Relaxed structures: ScRh2Pt

In ScRh2Pt, every Pt atom was replaced by Ni, Cu or Ag. Each began in the structure of ScRh2Pt, and the atoms and the lattice relaxed within its symmetry.

ScRh2Pt (P4/mmm), relaxed in LDA (VASP):
{"group": "P4/mmm", "cell": {"a": 3.891, "c": 3.831}, "sites": [["Pt", "1c", 0.5, 0.5, 0], ["Rh", "2e", 0, 0.5, 0.5], ["Sc", "1a", 0, 0, 0]]}

ScRh2Pt (P4/mmm), relaxed in BEEF-vdW (VASP):
{"group": "P4/mmm", "cell": {"a": 3.991, "c": 3.928}, "sites": [["Pt", "1c", 0.5, 0.5, 0], ["Rh", "2e", 0, 0.5, 0.5], ["Sc", "1a", 0, 0, 0]]}

ScRh2Pt (P4/mmm), relaxed in r2SCAN+rVV10 (our DFT code):
{"group": "P4/mmm", "cell": {"a": 3.929, "c": 3.867}, "sites": [["Pt", "1c", 0.5, 0.5, 0], ["Rh", "2e", 0, 0.5, 0.5], ["Sc", "1a", 0, 0, 0]]}

ScRh2Ni (P4/mmm), relaxed in LDA (VASP):
{"group": "P4/mmm", "cell": {"a": 3.833, "c": 3.655}, "sites": [["Ni", "1c", 0.5, 0.5, 0], ["Rh", "2e", 0, 0.5, 0.5], ["Sc", "1a", 0, 0, 0]]}

ScRh2Ni (P4/mmm), relaxed in BEEF-vdW (VASP):
{"group": "P4/mmm", "cell": {"a": 3.962, "c": 3.719}, "sites": [["Ni", "1c", 0.5, 0.5, 0], ["Rh", "2e", 0, 0.5, 0.5], ["Sc", "1a", 0, 0, 0]]}

ScRh2Ni (P4/mmm), relaxed in r2SCAN+rVV10 (our DFT code):
{"group": "P4/mmm", "cell": {"a": 3.896, "c": 3.655}, "sites": [["Ni", "1c", 0.5, 0.5, 0], ["Rh", "2e", 0, 0.5, 0.5], ["Sc", "1a", 0, 0, 0]]}

ScRh2Cu (P4/mmm), relaxed in PBEsol (our DFT code):
{"group": "P4/mmm", "cell": {"a": 3.919, "c": 3.669}, "sites": [["Cu", "1c", 0.5, 0.5, 0], ["Rh", "2e", 0, 0.5, 0.5], ["Sc", "1a", 0, 0, 0]]}

ScRh2Cu (P4/mmm), relaxed in LDA (VASP):
{"group": "P4/mmm", "cell": {"a": 3.884, "c": 3.641}, "sites": [["Cu", "1c", 0.5, 0.5, 0], ["Rh", "2e", 0, 0.5, 0.5], ["Sc", "1a", 0, 0, 0]]}

ScRh2Cu (P4/mmm), relaxed in BEEF-vdW (VASP):
{"group": "P4/mmm", "cell": {"a": 4.027, "c": 3.696}, "sites": [["Cu", "1c", 0.5, 0.5, 0], ["Rh", "2e", 0, 0.5, 0.5], ["Sc", "1a", 0, 0, 0]]}

ScRh2Cu (P4/mmm), relaxed in r2SCAN+rVV10 (our DFT code):
{"group": "P4/mmm", "cell": {"a": 3.958, "c": 3.622}, "sites": [["Cu", "1c", 0.5, 0.5, 0], ["Rh", "2e", 0, 0.5, 0.5], ["Sc", "1a", 0, 0, 0]]}

ScRh2Cu (P4/mmm), relaxed in HSE06 (our DFT code):
{"group": "P4/mmm", "cell": {"a": 3.981, "c": 3.636}, "sites": [["Cu", "1c", 0.5, 0.5, 0], ["Rh", "2e", 0, 0.5, 0.5], ["Sc", "1a", 0, 0, 0]]}

ScRh2Ag (P4/mmm), relaxed in PBEsol (our DFT code):
{"group": "P4/mmm", "cell": {"a": 4.004, "c": 3.816}, "sites": [["Ag", "1c", 0.5, 0.5, 0], ["Rh", "2e", 0, 0.5, 0.5], ["Sc", "1a", 0, 0, 0]]}

ScRh2Ag (P4/mmm), relaxed in LDA (VASP):
{"group": "P4/mmm", "cell": {"a": 3.967, "c": 3.787}, "sites": [["Ag", "1c", 0.5, 0.5, 0], ["Rh", "2e", 0, 0.5, 0.5], ["Sc", "1a", 0, 0, 0]]}

ScRh2Ag (P4/mmm), relaxed in BEEF-vdW (VASP):
{"group": "P4/mmm", "cell": {"a": 4.123, "c": 3.846}, "sites": [["Ag", "1c", 0.5, 0.5, 0], ["Rh", "2e", 0, 0.5, 0.5], ["Sc", "1a", 0, 0, 0]]}

ScRh2Ag (P4/mmm), relaxed in r2SCAN+rVV10 (our DFT code):
{"group": "P4/mmm", "cell": {"a": 4.039, "c": 3.789}, "sites": [["Ag", "1c", 0.5, 0.5, 0], ["Rh", "2e", 0, 0.5, 0.5], ["Sc", "1a", 0, 0, 0]]}

ScRh2Ag (P4/mmm), relaxed in HSE06 (our DFT code):
{"group": "P4/mmm", "cell": {"a": 4.076, "c": 3.77}, "sites": [["Ag", "1c", 0.5, 0.5, 0], ["Rh", "2e", 0, 0.5, 0.5], ["Sc", "1a", 0, 0, 0]]}

ScRh2Ni (P4/mmm), held on the lattice of ScRh2Pt, spin-polarized, relaxed in r2SCAN (our DFT code):
{"group": "P4/mmm", "cell": {"a": 3.943, "c": 3.88}, "sites": [["Ni", "1c", 0.5, 0.5, 0], ["Rh", "2e", 0, 0.5, 0.5], ["Sc", "1a", 0, 0, 0]]}

ScRh2Ni (P4/mmm), held on the lattice of ScRh2Pt, spin-polarized, relaxed in PBEsol (our DFT code):
{"group": "P4/mmm", "cell": {"a": 3.917, "c": 3.856}, "sites": [["Ni", "1c", 0.5, 0.5, 0], ["Rh", "2e", 0, 0.5, 0.5], ["Sc", "1a", 0, 0, 0]]}

ScRh2Ni (P4/mmm), held on the lattice of ScRh2Pt, spin-polarized, relaxed in LDA (VASP):
{"group": "P4/mmm", "cell": {"a": 3.891, "c": 3.831}, "sites": [["Ni", "1c", 0.5, 0.5, 0], ["Rh", "2e", 0, 0.5, 0.5], ["Sc", "1a", 0, 0, 0]]}

ScRh2Ni (P4/mmm), held on the lattice of ScRh2Pt, spin-polarized, relaxed in BEEF-vdW (VASP):
{"group": "P4/mmm", "cell": {"a": 3.991, "c": 3.928}, "sites": [["Ni", "1c", 0.5, 0.5, 0], ["Rh", "2e", 0, 0.5, 0.5], ["Sc", "1a", 0, 0, 0]]}

ScRh2Ni (P4/mmm), held on the lattice of ScRh2Pt, spin-polarized, relaxed in r2SCAN+rVV10 (our DFT code):
{"group": "P4/mmm", "cell": {"a": 3.929, "c": 3.867}, "sites": [["Ni", "1c", 0.5, 0.5, 0], ["Rh", "2e", 0, 0.5, 0.5], ["Sc", "1a", 0, 0, 0]]}

ScRh2Ni (P4/mmm), held on the lattice of ScRh2Pt, spin-polarized, relaxed in HSE06 (our DFT code):
{"group": "P4/mmm", "cell": {"a": 3.94, "c": 3.854}, "sites": [["Ni", "1c", 0.5, 0.5, 0], ["Rh", "2e", 0, 0.5, 0.5], ["Sc", "1a", 0, 0, 0]]}
